Relaxed structures: MgCd4Se2Te3

Hydrostatic pressure was applied to MgCd4Se2Te3. The atoms and the lattice relaxed at each pressure.

MgCd4Se2Te3 (R3m), relaxed in AM05 (VASP):
{"group": "R3m", "cell": {"a": 4.491, "c": 54.982}, "sites": [["Cd", "3a", 0, 0, 0.2], ["Cd", "3a", 0, 0, 0.4014], ["Cd", "3a", 0, 0, 0.5958], ["Cd", "3a", 0, 0, 0.8045], ["Mg", "3a", 0, 0, 0.9983], ["Se", "3a", 0, 0, 0.2483], ["Se", "3a", 0, 0, 0.8527], ["Te", "3a", 0, 0, 0.0492], ["Te", "3a", 0, 0, 0.4525], ["Te", "3a", 0, 0, 0.6473]]}

MgCd4Se2Te3 (R3m), relaxed in vdW-DF2 (VASP):
{"group": "R3m", "cell": {"a": 4.664, "c": 56.95}, "sites": [["Cd", "3a", 0, 0, 0.1956], ["Cd", "3a", 0, 0, 0.4033], ["Cd", "3a", 0, 0, 0.5994], ["Cd", "3a", 0, 0, 0.7996], ["Mg", "3a", 0, 0, 0.0022], ["Se", "3a", 0, 0, 0.1472], ["Se", "3a", 0, 0, 0.7511], ["Te", "3a", 0, 0, 0.3515], ["Te", "3a", 0, 0, 0.548], ["Te", "3a", 0, 0, 0.9521]]}

MgCd4Se2Te3 (R3m), at 2 GPa, relaxed in HSE06 (our DFT code):
{"group": "R3m", "cell": {"a": 4.444, "c": 54.444}, "sites": [["Cd", "3a", 0, 0, 0.2001], ["Cd", "3a", 0, 0, 0.4012], ["Cd", "3a", 0, 0, 0.5959], ["Cd", "3a", 0, 0, 0.8048], ["Mg", "3a", 0, 0, 0.9981], ["Se", "3a", 0, 0, 0.2485], ["Se", "3a", 0, 0, 0.853], ["Te", "3a", 0, 0, 0.0486], ["Te", "3a", 0, 0, 0.4524], ["Te", "3a", 0, 0, 0.6474]]}

MgCd4Se2Te3 (R3m), at 2 GPa, relaxed in PBEsol (our DFT code):
{"group": "R3m", "cell": {"a": 4.405, "c": 53.925}, "sites": [["Cd", "3a", 0, 0, 0.1951], ["Cd", "3a", 0, 0, 0.4045], ["Cd", "3a", 0, 0, 0.5985], ["Cd", "3a", 0, 0, 0.8001], ["Mg", "3a", 0, 0, 0.0019], ["Se", "3a", 0, 0, 0.1469], ["Se", "3a", 0, 0, 0.7516], ["Te", "3a", 0, 0, 0.353], ["Te", "3a", 0, 0, 0.5474], ["Te", "3a", 0, 0, 0.9511]]}

MgCd4Se2Te3 (R3m), at 2 GPa, relaxed in r2SCAN (our DFT code):
{"group": "R3m", "cell": {"a": 4.443, "c": 54.344}, "sites": [["Cd", "3a", 0, 0, 0.2001], ["Cd", "3a", 0, 0, 0.4013], ["Cd", "3a", 0, 0, 0.5957], ["Cd", "3a", 0, 0, 0.8049], ["Mg", "3a", 0, 0, 0.998], ["Se", "3a", 0, 0, 0.2485], ["Se", "3a", 0, 0, 0.8532], ["Te", "3a", 0, 0, 0.0486], ["Te", "3a", 0, 0, 0.4525], ["Te", "3a", 0, 0, 0.6473]]}

MgCd4Se2Te3 (R3m), at 2 GPa, relaxed in LDA (CP2K):
{"group": "R3m", "cell": {"a": 4.386, "c": 53.621}, "sites": [["Cd", "3a", 0, 0, 0.1999], ["Cd", "3a", 0, 0, 0.4016], ["Cd", "3a", 0, 0, 0.5952], ["Cd", "3a", 0, 0, 0.805], ["Mg", "3a", 0, 0, 0.9981], ["Se", "3a", 0, 0, 0.2483], ["Se", "3a", 0, 0, 0.8532], ["Te", "3a", 0, 0, 0.049], ["Te", "3a", 0, 0, 0.4527], ["Te", "3a", 0, 0, 0.6469]]}

MgCd4Se2Te3 (R3m), at 4 GPa, relaxed in HSE06 (our DFT code):
{"group": "R3m", "cell": {"a": 4.39, "c": 53.792}, "sites": [["Cd", "3a", 0, 0, 0.1951], ["Cd", "3a", 0, 0, 0.4042], ["Cd", "3a", 0, 0, 0.5988], ["Cd", "3a", 0, 0, 0.7999], ["Mg", "3a", 0, 0, 0.002], ["Se", "3a", 0, 0, 0.1468], ["Se", "3a", 0, 0, 0.7514], ["Te", "3a", 0, 0, 0.3526], ["Te", "3a", 0, 0, 0.5477], ["Te", "3a", 0, 0, 0.9516]]}

MgCd4Se2Te3 (R3m), at 4 GPa, relaxed in PBEsol (our DFT code):
{"group": "R3m", "cell": {"a": 4.354, "c": 53.28}, "sites": [["Cd", "3a", 0, 0, 0.1999], ["Cd", "3a", 0, 0, 0.4015], ["Cd", "3a", 0, 0, 0.5955], ["Cd", "3a", 0, 0, 0.8051], ["Mg", "3a", 0, 0, 0.998], ["Se", "3a", 0, 0, 0.2485], ["Se", "3a", 0, 0, 0.8533], ["Te", "3a", 0, 0, 0.0487], ["Te", "3a", 0, 0, 0.4526], ["Te", "3a", 0, 0, 0.647]]}

MgCd4Se2Te3 (R3m), at 4 GPa, relaxed in r2SCAN (our DFT code):
{"group": "R3m", "cell": {"a": 4.391, "c": 53.689}, "sites": [["Cd", "3a", 0, 0, 0.1949], ["Cd", "3a", 0, 0, 0.4044], ["Cd", "3a", 0, 0, 0.5987], ["Cd", "3a", 0, 0, 0.8], ["Mg", "3a", 0, 0, 0.0021], ["Se", "3a", 0, 0, 0.1466], ["Se", "3a", 0, 0, 0.7514], ["Te", "3a", 0, 0, 0.3527], ["Te", "3a", 0, 0, 0.5475], ["Te", "3a", 0, 0, 0.9516]]}

MgCd4Se2Te3 (R3m), at 4 GPa, relaxed in LDA (CP2K):
{"group": "R3m", "cell": {"a": 4.338, "c": 53.012}, "sites": [["Cd", "3a", 0, 0, 0.1999], ["Cd", "3a", 0, 0, 0.4016], ["Cd", "3a", 0, 0, 0.5951], ["Cd", "3a", 0, 0, 0.8052], ["Mg", "3a", 0, 0, 0.998], ["Se", "3a", 0, 0, 0.2484], ["Se", "3a", 0, 0, 0.8534], ["Te", "3a", 0, 0, 0.0488], ["Te", "3a", 0, 0, 0.4527], ["Te", "3a", 0, 0, 0.6469]]}

MgCd4Se2Te3 (R3m), at 6 GPa, relaxed in HSE06 (our DFT code):
{"group": "R3m", "cell": {"a": 4.345, "c": 53.223}, "sites": [["Cd", "3a", 0, 0, 0.195], ["Cd", "3a", 0, 0, 0.4042], ["Cd", "3a", 0, 0, 0.5988], ["Cd", "3a", 0, 0, 0.7999], ["Mg", "3a", 0, 0, 0.0021], ["Se", "3a", 0, 0, 0.1466], ["Se", "3a", 0, 0, 0.7513], ["Te", "3a", 0, 0, 0.3526], ["Te", "3a", 0, 0, 0.5477], ["Te", "3a", 0, 0, 0.9517]]}

MgCd4Se2Te3 (R3m), at 6 GPa, relaxed in PBEsol (our DFT code):
{"group": "R3m", "cell": {"a": 4.31, "c": 52.713}, "sites": [["Cd", "3a", 0, 0, 0.1999], ["Cd", "3a", 0, 0, 0.4015], ["Cd", "3a", 0, 0, 0.5954], ["Cd", "3a", 0, 0, 0.8052], ["Mg", "3a", 0, 0, 0.9979], ["Se", "3a", 0, 0, 0.2486], ["Se", "3a", 0, 0, 0.8536], ["Te", "3a", 0, 0, 0.0485], ["Te", "3a", 0, 0, 0.4525], ["Te", "3a", 0, 0, 0.647]]}

MgCd4Se2Te3 (R3m), at 6 GPa, relaxed in r2SCAN (our DFT code):
{"group": "R3m", "cell": {"a": 4.347, "c": 53.112}, "sites": [["Cd", "3a", 0, 0, 0.1948], ["Cd", "3a", 0, 0, 0.4044], ["Cd", "3a", 0, 0, 0.5987], ["Cd", "3a", 0, 0, 0.8], ["Mg", "3a", 0, 0, 0.0023], ["Se", "3a", 0, 0, 0.1464], ["Se", "3a", 0, 0, 0.7513], ["Te", "3a", 0, 0, 0.3527], ["Te", "3a", 0, 0, 0.5475], ["Te", "3a", 0, 0, 0.9517]]}

MgCd4Se2Te3 (R3m), at 6 GPa, relaxed in AM05 (VASP):
{"group": "R3m", "cell": {"a": 4.326, "c": 52.942}, "sites": [["Cd", "3a", 0, 0, 0.2], ["Cd", "3a", 0, 0, 0.4014], ["Cd", "3a", 0, 0, 0.5956], ["Cd", "3a", 0, 0, 0.805], ["Mg", "3a", 0, 0, 0.998], ["Se", "3a", 0, 0, 0.2486], ["Se", "3a", 0, 0, 0.8534], ["Te", "3a", 0, 0, 0.0486], ["Te", "3a", 0, 0, 0.4524], ["Te", "3a", 0, 0, 0.6471]]}

MgCd4Se2Te3 (R3m), at 6 GPa, relaxed in vdW-DF2 (VASP):
{"group": "R3m", "cell": {"a": 4.461, "c": 54.39}, "sites": [["Cd", "3a", 0, 0, 0.2003], ["Cd", "3a", 0, 0, 0.4006], ["Cd", "3a", 0, 0, 0.5966], ["Cd", "3a", 0, 0, 0.8047], ["Mg", "3a", 0, 0, 0.9974], ["Se", "3a", 0, 0, 0.2492], ["Se", "3a", 0, 0, 0.8534], ["Te", "3a", 0, 0, 0.0474], ["Te", "3a", 0, 0, 0.452], ["Te", "3a", 0, 0, 0.6484]]}

MgCd4Se2Te3 (R3m), at 6 GPa, relaxed in LDA (CP2K):
{"group": "R3m", "cell": {"a": 4.297, "c": 52.466}, "sites": [["Cd", "3a", 0, 0, 0.1947], ["Cd", "3a", 0, 0, 0.4049], ["Cd", "3a", 0, 0, 0.5985], ["Cd", "3a", 0, 0, 0.8002], ["Mg", "3a", 0, 0, 0.0021], ["Se", "3a", 0, 0, 0.1463], ["Se", "3a", 0, 0, 0.7515], ["Te", "3a", 0, 0, 0.3532], ["Te", "3a", 0, 0, 0.5473], ["Te", "3a", 0, 0, 0.9514]]}
